Relaxed structures: AuGa

Films of AuGa with (010) faces were cut to different thicknesses. Each has the bulk's composition, and bare surfaces. The in-plane lattice was held at the bulk's, and all atoms relaxed.

AuGa (Pnma), relaxed in PBE (VASP):
{"group": "Pnma", "cell": {"a": 6.171, "b": 3.712, "c": 6.441}, "sites": [["Au", "4c", 0.0059, 0.25, 0.812], ["Ga", "4c", 0.1794, 0.25, 0.423]]}

The (010) surface of AuGa (Pnma), 3.7 Å film, relaxed in PBE (VASP):
8
Lattice="6.4415 0 0 0 6.1667 0 0 0 14.8746" pbc="T T F"
Ga 3.23 1.303 5.917
Ga 6.432 4.386 5.917
Au 1.428 0.002 7.425
Au 1.793 3.085 7.425
Au 4.649 3.081 7.449
Au 5.014 6.165 7.449
Ga 0.01 1.78 8.958
Ga 3.211 4.864 8.958

The (010) surface of AuGa (Pnma), 5.6 Å film, relaxed in PBE (VASP):
12
Lattice="6.4415 0 0 0 6.1667 0 0 0 16.7493" pbc="T T F"
Ga 2.817 1.131 6.559
Ga 0.403 4.214 6.559
Au 5.194 0.056 6.654
Au 4.468 3.139 6.654
Ga 5.995 1.909 8.375
Au 1.943 3.034 8.375
Ga 3.667 4.992 8.375
Au 1.278 6.118 8.375
Au 5.194 0.056 10.095
Au 4.468 3.139 10.095
Ga 2.817 1.131 10.191
Ga 0.403 4.214 10.191

The (010) surface of AuGa (Pnma), 7.5 Å film, relaxed in PBE (VASP):
16
Lattice="6.4415 0 0 0 6.1667 0 0 0 18.6239" pbc="T T F"
Ga 2.815 1.049 6.415
Ga 0.405 4.133 6.415
Au 5.188 0.008 6.734
Au 4.474 3.092 6.734
Au 1.932 2.967 8.205
Au 1.288 6.05 8.205
Ga 5.957 1.871 8.502
Ga 3.705 4.954 8.502
Ga 2.736 1.212 10.122
Ga 0.485 4.296 10.122
Au 5.153 0.117 10.419
Au 4.509 3.2 10.419
Au 1.967 3.075 11.89
Au 1.253 6.159 11.89
Ga 6.036 2.034 12.209
Ga 3.626 5.117 12.209
